Relaxed structures: FeCo2PdNi4

One point defect at a time was put into FeCo2PdNi4: Ni-on-Fe antisite; Ni vacancy (next to 4 Co, 2 Fe, 4 Ni and 2 Pd); Fe-on-Ni antisite (next to 4 Co, 4 Ni and 4 Pd). The perfect cell has 32 atoms. Its lattice was held, and the atoms relaxed.

FeCo2PdNi4 (P-4m2), spin-polarized, relaxed in r2SCAN:
{"group": "P-4m2", "cell": {"a": 3.617, "c": 6.965}, "sites": [["Co", "2g", 0, 0.5, 0.2383], ["Fe", "1a", 0, 0, 0], ["Ni", "1b", 0.5, 0.5, 0], ["Ni", "1d", 0, 0, 0.5], ["Ni", "2g", 0, 0.5, 0.7566], ["Pd", "1c", 0.5, 0.5, 0.5]]}

FeCo2PdNi4 (P-4m2), spin-polarized, relaxed in r2SCAN+rVV10:
{"group": "P-4m2", "cell": {"a": 3.603, "c": 6.943}, "sites": [["Co", "2g", 0, 0.5, 0.2385], ["Fe", "1a", 0, 0, 0], ["Ni", "1b", 0.5, 0.5, 0], ["Ni", "1d", 0, 0, 0.5], ["Ni", "2g", 0, 0.5, 0.7566], ["Pd", "1c", 0.5, 0.5, 0.5]]}

A neutral Ni-on-Fe antisite in FeCo2PdNi4 (P-4m2), 32-atom cell, spin-polarized, relaxed in r2SCAN:
{"group": "I-4m2", "cell": {"a": 7.234, "c": 13.929}, "sites": [["Co", "8i", 0, 0.2483, 0.1185], ["Co", "8i", 0, 0.2497, 0.6192], ["Fe", "2b", 0, 0, 0.5], ["Fe", "4f", 0, 0.5, 0.5004], ["Ni", "2a", 0, 0, 0], ["Ni", "2c", 0, 0.5, 0.25], ["Ni", "2d", 0, 0.5, 0.75], ["Ni", "4e", 0, 0, 0.2509], ["Ni", "8g", 0.2482, 0.2482, 0], ["Ni", "8i", 0, 0.2497, 0.8784], ["Ni", "8i", 0, 0.2507, 0.3792], ["Pd", "8h", 0.2492, 0.2508, 0.25]]}

A neutral Ni-on-Fe antisite in FeCo2PdNi4 (P-4m2), 32-atom cell, spin-polarized, relaxed in PBEsol:
{"group": "I-4m2", "cell": {"a": 7.104, "c": 14.034}, "sites": [["Co", "8i", 0, 0.2489, 0.1199], ["Co", "8i", 0, 0.2502, 0.62], ["Fe", "2b", 0, 0, 0.5], ["Fe", "4f", 0, 0.5, 0.5002], ["Ni", "2a", 0, 0, 0], ["Ni", "2c", 0, 0.5, 0.25], ["Ni", "2d", 0, 0.5, 0.75], ["Ni", "4e", 0, 0, 0.2499], ["Ni", "8g", 0.2492, 0.2492, 0], ["Ni", "8i", 0, 0.2499, 0.3806], ["Ni", "8i", 0, 0.2508, 0.8797], ["Pd", "8h", 0.2496, 0.2504, 0.25]]}

A neutral Ni vacancy (next to 4 Co, 2 Fe, 4 Ni and 2 Pd) in FeCo2PdNi4 (P-4m2), 32-atom cell, spin-polarized, relaxed in r2SCAN:
{"group": "Imm2", "cell": {"a": 7.234, "b": 7.234, "c": 13.929}, "sites": [["Co", "2a", 0, 0, 0.3803], ["Co", "2a", 0, 0, 0.8824], ["Co", "2b", 0, 0.5, 0.3826], ["Co", "2b", 0, 0.5, 0.877], ["Co", "8e", 0.2482, 0.2491, 0.1194], ["Fe", "4d", 0, 0.2489, 0.4999], ["Fe", "4d", 0, 0.251, 0], ["Ni", "2a", 0, 0, 0.6222], ["Ni", "2b", 0, 0.5, 0.1228], ["Ni", "2b", 0, 0.5, 0.6216], ["Ni", "4c", 0.2468, 0, 0.0018], ["Ni", "4c", 0.2489, 0.5, 0.0006], ["Ni", "4d", 0, 0.2518, 0.7493], ["Ni", "4d", 0, 0.2534, 0.2512], ["Ni", "8e", 0.25, 0.2489, 0.3784], ["Pd", "4c", 0.2429, 0, 0.2465], ["Pd", "4c", 0.2483, 0, 0.7506]]}

A neutral Ni vacancy (next to 4 Co, 2 Fe, 4 Ni and 2 Pd) in FeCo2PdNi4 (P-4m2), 32-atom cell, spin-polarized, relaxed in PBEsol:
{"group": "Imm2", "cell": {"a": 7.104, "b": 7.104, "c": 14.034}, "sites": [["Co", "2a", 0, 0, 0.3788], ["Co", "2a", 0, 0, 0.8821], ["Co", "2b", 0, 0.5, 0.381], ["Co", "2b", 0, 0.5, 0.8776], ["Co", "8e", 0.2499, 0.2504, 0.1198], ["Fe", "4d", 0, 0.2469, 0.0023], ["Fe", "4d", 0, 0.2488, 0.4997], ["Ni", "2a", 0, 0, 0.6198], ["Ni", "2b", 0, 0.5, 0.1208], ["Ni", "2b", 0, 0.5, 0.62], ["Ni", "4c", 0.2477, 0.5, 0.9996], ["Ni", "4c", 0.2486, 0, 0.0019], ["Ni", "4d", 0, 0.2531, 0.25], ["Ni", "4d", 0, 0.2532, 0.7498], ["Ni", "8e", 0.2495, 0.2508, 0.8801], ["Pd", "4c", 0.2418, 0, 0.2463], ["Pd", "4c", 0.2479, 0, 0.7506]]}

A neutral Fe-on-Ni antisite (next to 4 Co, 4 Ni and 4 Pd) in FeCo2PdNi4 (P-4m2), 32-atom cell, spin-polarized, relaxed in r2SCAN:
{"group": "I-4m2", "cell": {"a": 7.234, "c": 13.929}, "sites": [["Co", "8i", 0, 0.2499, 0.3691], ["Co", "8i", 0, 0.2519, 0.8695], ["Fe", "2a", 0, 0, 0], ["Fe", "2c", 0, 0.5, 0.25], ["Fe", "2d", 0, 0.5, 0.75], ["Fe", "4e", 0, 0, 0.2485], ["Ni", "2b", 0, 0, 0.5], ["Ni", "4f", 0, 0.5, 0.0001], ["Ni", "8h", 0.2498, 0.2502, 0.25], ["Ni", "8i", 0, 0.2493, 0.6287], ["Ni", "8i", 0, 0.2509, 0.129], ["Pd", "8g", 0.2487, 0.2487, 0.5]]}

A neutral Fe-on-Ni antisite (next to 4 Co, 4 Ni and 4 Pd) in FeCo2PdNi4 (P-4m2), 32-atom cell, spin-polarized, relaxed in PBEsol:
{"group": "I-4m2", "cell": {"a": 7.104, "c": 14.034}, "sites": [["Co", "8i", 0, 0.2517, 0.3698], ["Co", "8i", 0, 0.2522, 0.8701], ["Fe", "2a", 0, 0, 0], ["Fe", "2c", 0, 0.5, 0.25], ["Fe", "2d", 0, 0.5, 0.75], ["Fe", "4e", 0, 0, 0.2494], ["Ni", "2b", 0, 0, 0.5], ["Ni", "4f", 0, 0.5, 0.5005], ["Ni", "8h", 0.25, 0.25, 0.75], ["Ni", "8i", 0, 0.2487, 0.63], ["Ni", "8i", 0, 0.249, 0.1302], ["Pd", "8g", 0.249, 0.249, 0.5]]}

A neutral Fe-on-Ni antisite (next to 4 Co, 4 Ni and 4 Pd) in FeCo2PdNi4 (P-4m2), 32-atom cell, spin-polarized, relaxed in r2SCAN+rVV10:
{"group": "I-4m2", "cell": {"a": 7.205, "c": 13.886}, "sites": [["Co", "8i", 0, 0.25, 0.3692], ["Co", "8i", 0, 0.2519, 0.8696], ["Fe", "2a", 0, 0, 0], ["Fe", "2c", 0, 0.5, 0.25], ["Fe", "2d", 0, 0.5, 0.75], ["Fe", "4e", 0, 0, 0.2485], ["Ni", "2b", 0, 0, 0.5], ["Ni", "4f", 0, 0.5, 0], ["Ni", "8h", 0.2499, 0.2501, 0.25], ["Ni", "8i", 0, 0.2492, 0.6287], ["Ni", "8i", 0, 0.2508, 0.129], ["Pd", "8g", 0.2487, 0.2487, 0.5]]}
